Tetragonal Pb4SnSe2Te3 from first principles

The starting structure is that of PbTe (Fm-3m), with 1/5 of the Pb replaced by Sn and 2/5 of the Te replaced by Se in one ordered arrangement.

Structure relaxed by HSE06 in a DFT program. Relaxed separately: r2SCAN, the machine-learned potential MACE-MPA-0 and PBEsol.

Computing times, on virtual CPUs of a shared AMD EPYC server
Method | k-points | One run
HSE06 | 5×5×5 | 2.7 min on 8 CPUs
PBEsol | 5×5×5 | 84 s on 2 CPUs
r2SCAN | 5×5×5 | 2.3 min on 2 CPUs
HSEsol | 3×3×3 | 77 s on 2 CPUs
MACE-MPA-0 | n/a | under 1 s on 1 CPU
One run is the wall time to compute the 10-atom cell from scratch, at fixed geometry with those k-points, plus any analysis of its bands, orbitals and charges, which differs between methods.

Spin-orbit coupling is left out of the properties listed below, though the crystal holds Pb and Te.

The crystal is tetragonal (I4mm). Its primitive cell in POSCAR format:
Pb4SnSe2Te3
1.0
0 -4.4936 0
-4.4936 0 0
2.2468 -2.2468 -16.0143
Se Sn Te Pb
2 1 3 4
Direct
0.6017 0.3983 0.7967
0.4019 0.5981 0.1962
0.301 0.699 0.3981
0.003 0.997 0.994
0.2056 0.7944 0.5888
0.8013 0.1987 0.3975
0.1 0.9 0.8001
0.6933 0.3067 0.6133
0.8982 0.1018 0.2037
0.4942 0.5058 0.0116

Sn has 1 Se at 3.23 and 5 Te at 3.05 to 3.18 Å.

Property | Method and value
Band gap (eV) | HSE06 gives 0.46, r2SCAN gives 0.39, PBEsol gives 0.00
Formation energy (eV/atom) | HSE06 gives −0.461, r2SCAN gives −0.505, MACE-MPA-0 gives −0.441, PBEsol gives −0.401
Volume per atom (Å³) | HSE06 gives 32.34, r2SCAN gives 32.55, MACE-MPA-0 gives 32.97, PBEsol gives 31.00
Harmonic-mean electron mass (m_e) | r2SCAN gives 1.213
Harmonic-mean hole mass (m_e) | r2SCAN gives 0.16
Highest TO phonon at Γ (cm⁻¹) | MACE-MPA-0 gives 148, PBEsol gives 130

The polar vibrations of monochalcogenides of Ge, Sn or Pb are sensitive to the pseudopotential, the basis and, with a narrow gap or none, the k-mesh. Under one functional, two programs can differ on them by tens of cm⁻¹, and even on whether the cell is stable, so a difference between methods needn't come from the functional. At 0 K, PBEsol finds a vibration that is very soft or unstable.